In3Ga (Cmmm)

The starting structure is that of In (I4/mmm), with 1/4 of the In replaced by Ga in one ordered arrangement.

How was it computed?
The geometry is from PBEsol (our DFT code, 420 eV cutoff) under symmetry constraints. Values from the machine-learned potential PET-OMat-S, r2SCAN (our DFT code) and PBE (VASP) follow a separate relaxation.

Computing times, on virtual CPUs of a shared Intel Xeon (Granite Rapids) server
Method | k-points | One run
PBEsol (our DFT code) | 11×11×5 | 46 s on 1 CPU
PBE (VASP) | 11×11×5 | not given
r2SCAN (our DFT code) | 11×11×5 | 60 s on 1 CPU
PET-OMat-S | n/a | under 1 s on 1 CPU
One run is the wall time to compute the 4-atom cell from scratch, at fixed geometry with those k-points, plus any analysis of its bands, orbitals and charges, which differs between methods.

The density of states is a broadened average over interpolated bands, and can be 20% or more from the value at the Fermi level itself. The k-mesh alone can make changes of about 3% in the density of states, so its trend here is hardly resolved.

Where are the atoms?
The crystal is orthorhombic (Cmmm). Its primitive cell in JSON:
{"lattice_angstrom": [[2.2752, -2.4591, 0.0], [2.2752, 2.4591, 0.0], [0.0, 0.0, 8.4597]], "species": ["Ga", "In", "In", "In"], "fractional": [[0.0, 0.0, 0.5], [0.0, 0.0, 0.0], [0.5, 0.5, 0.7282], [0.5, 0.5, 0.2718]]}

What does the calculation predict?
Property | Method and value
Formation energy (eV/atom) | PBEsol gives 0.018, PET-OMat-S gives 0.019, r2SCAN gives 0.050, PBE gives 0.017
Volume per atom (Å³) | PBEsol gives 23.67, PET-OMat-S gives 25.38, r2SCAN gives 24.25, PBE gives 25.40
Bulk modulus (GPa) | PBEsol gives 46, PET-OMat-S gives 36
Density of states at E_F (states/eV per atom) | PBEsol gives 0.44, r2SCAN gives 0.41, PBE gives 0.46
Shear modulus (GPa) | PBEsol gives 5, PET-OMat-S gives 8
Highest phonon at Γ (cm⁻¹) | PBEsol gives 127, PET-OMat-S gives 119, r2SCAN gives 123

It has no band gap in PBEsol, and the states at the Fermi level are mainly In p and In s.

What is known of its stability?
At 0 K, PBEsol finds no imaginary vibration at the zone centre, though PET-OMat-S finds a vibration that is very soft or unstable.